Relaxed structures: Pt3Al

In Pt3Al, one Al atom in 8 was replaced by Co or Sb. All runs used one cell of 32 atoms, in which the atoms and the lattice relaxed.

Co substituting for Al in Pt3Al (P4/mbm), 1 in 8, spin-polarized, relaxed in r2SCAN:
32
Lattice="-5.46 5.46 0 5.4807 5.4807 0 -0.0104 -5.4703 -7.8756" pbc="T T T"
Pt -1.693 -1.047 -7.857
Pt -3.777 1.037 -7.857
Pt 0.006 0.009 -5.937
Pt -2.721 2.735 -5.937
Pt 2.732 2.735 -5.937
Pt 0.005 5.462 -5.937
Co -0.005 -2.735 -5.818
Al -2.735 -0.005 -5.791
Al 2.735 0.005 -5.8
Al 0.005 2.735 -5.801
Pt 1.414 -1.316 -3.942
Pt -1.417 1.313 -3.936
Pt 4.056 1.326 -3.942
Pt 1.317 1.424 -3.935
Pt -1.306 4.047 -3.935
Pt 4.158 4.063 -3.923
Pt 1.428 4.158 -3.936
Pt 1.333 6.888 -3.923
Al 0.005 2.735 -2.073
Al -2.725 5.465 -2.069
Al 2.746 5.476 -2.096
Al 0.016 8.206 -2.086
Pt 0.01 0.003 -1.935
Pt -2.727 2.74 -1.935
Pt 2.737 2.731 -1.935
Pt 0.001 5.467 -1.935
Pt -1.042 1.688 -0.01
Pt 1.052 3.782 -0.01
Pt 3.778 4.443 -0.011
Pt 1.713 6.508 -0.011
Pt -1.021 7.169 -0.003
Pt 1.052 9.242 -0.003

Co substituting for Al in Pt3Al (P4/mbm), 1 in 8, spin-polarized, relaxed in PBEsol:
32
Lattice="-5.439 5.439 0 5.4459 5.4459 0 -0.0034 -5.4425 -7.8442" pbc="T T T"
Pt -1.653 -1.07 -7.841
Pt -3.79 1.067 -7.841
Pt -1.059 1.661 -7.834
Pt 1.062 3.782 -7.834
Pt -0.002 -0.024 -5.911
Pt -2.743 2.718 -5.911
Pt 2.747 2.725 -5.911
Pt 0.005 5.466 -5.911
Co -0.002 -2.721 -5.79
Al -2.721 -0.002 -5.793
Al 2.721 0.002 -5.788
Al 0.002 2.721 -5.785
Pt 1.412 -1.307 -3.926
Pt -1.417 1.303 -3.928
Pt 4.03 1.311 -3.926
Pt 1.304 1.419 -3.931
Pt -1.3 4.023 -3.931
Pt 4.142 4.027 -3.914
Pt 1.42 4.14 -3.928
Pt 1.307 6.862 -3.914
Al 0.002 2.721 -2.053
Al -2.718 5.441 -2.055
Al 2.725 5.444 -2.066
Al 0.005 8.164 -2.053
Pt 0.003 0.001 -1.933
Pt -2.718 2.722 -1.933
Pt 2.722 2.72 -1.933
Pt 0.001 5.441 -1.933
Pt -1.064 1.655 -0.002
Pt 1.068 3.787 -0.002
Pt 3.785 4.384 0
Pt 1.665 6.504 0

Co substituting for Al in Pt3Al (P4/mbm), 1 in 8, spin-polarized, relaxed in HSE06:
32
Lattice="-5.4544 5.4544 0 5.4666 5.4666 0 -0.0061 -5.4605 -7.8541" pbc="T T T"
Pt -1.677 -1.057 -7.839
Pt -3.784 1.051 -7.839
Pt 0.005 0.01 -5.918
Pt -2.717 2.732 -5.918
Pt 2.723 2.729 -5.918
Pt 0.001 5.451 -5.918
Co -0.003 -2.73 -5.8
Al -2.73 -0.003 -5.789
Al 2.73 0.003 -5.8
Al 0.003 2.73 -5.801
Pt 1.431 -1.296 -3.928
Pt -1.423 1.305 -3.926
Pt 4.029 1.302 -3.928
Pt 1.298 1.435 -3.927
Pt -1.292 4.025 -3.927
Pt 4.145 4.055 -3.894
Pt 1.429 4.156 -3.926
Pt 1.328 6.872 -3.894
Al 0.003 2.73 -2.052
Al 2.736 5.464 -2.076
Al 0.009 8.191 -2.073
Al -2.724 5.457 -2.047
Pt 0.016 0.001 -1.934
Pt -2.726 2.743 -1.934
Pt 2.733 2.717 -1.934
Pt -0.01 5.46 -1.934
Pt -1.062 1.665 -0.027
Pt 1.068 3.795 -0.027
Pt 3.783 4.417 -0.011
Pt 1.69 6.51 -0.011
Pt -1.038 7.143 -0.003
Pt 1.057 9.238 -0.003

Sb substituting for Al in Pt3Al (P4/mbm), 1 in 8, relaxed in r2SCAN (doubtful: the cells may differ in a second way, such as a distortion that only some of them made, so their differences needn't come from the stated change):
{"group": "I-4m2", "cell": {"a": 7.801, "c": 15.756}, "sites": [["Al", "2a", 0, 0, 0], ["Al", "2b", 0, 0, 0.5], ["Al", "2d", 0, 0.5, 0.75], ["Al", "4e", 0, 0, 0.2497], ["Al", "4f", 0, 0.5, 0.5005], ["Pt", "8g", 0.249, 0.249, 0.5], ["Pt", "8h", 0.2455, 0.2545, 0.75], ["Pt", "8i", 0, 0.2124, 0.3769], ["Pt", "8i", 0, 0.2179, 0.8759], ["Pt", "8i", 0, 0.2782, 0.1222], ["Pt", "8i", 0, 0.2846, 0.6245], ["Sb", "2c", 0, 0.5, 0.25]]}

Sb substituting for Al in Pt3Al (P4/mbm), 1 in 8, relaxed in PBEsol (doubtful: the cells may differ in a second way, such as a distortion that only some of them made, so their differences needn't come from the stated change):
{"group": "I-4m2", "cell": {"a": 7.773, "c": 15.647}, "sites": [["Al", "2a", 0, 0, 0], ["Al", "2b", 0, 0, 0.5], ["Al", "2c", 0, 0.5, 0.25], ["Al", "4e", 0, 0, 0.2504], ["Al", "4f", 0, 0.5, 0.0004], ["Pt", "8g", 0.2493, 0.2493, 0], ["Pt", "8h", 0.2452, 0.2548, 0.25], ["Pt", "8i", 0, 0.2227, 0.877], ["Pt", "8i", 0, 0.2285, 0.3761], ["Pt", "8i", 0, 0.2681, 0.6227], ["Pt", "8i", 0, 0.2741, 0.1244], ["Sb", "2d", 0, 0.5, 0.75]]}

Sb substituting for Al in Pt3Al (P4/mbm), 1 in 8, relaxed in HSE06 (doubtful: the cells may differ in a second way, such as a distortion that only some of them made, so their differences needn't come from the stated change):
{"group": "I-4m2", "cell": {"a": 7.788, "c": 15.666}, "sites": [["Al", "2a", 0, 0, 0], ["Al", "2b", 0, 0, 0.5], ["Al", "2d", 0, 0.5, 0.75], ["Al", "4e", 0, 0, 0.2496], ["Al", "4f", 0, 0.5, 0.5007], ["Pt", "8g", 0.249, 0.249, 0.5], ["Pt", "8h", 0.2458, 0.2542, 0.75], ["Pt", "8i", 0, 0.2156, 0.3768], ["Pt", "8i", 0, 0.2207, 0.876], ["Pt", "8i", 0, 0.2759, 0.1225], ["Pt", "8i", 0, 0.2814, 0.6245], ["Sb", "2c", 0, 0.5, 0.25]]}
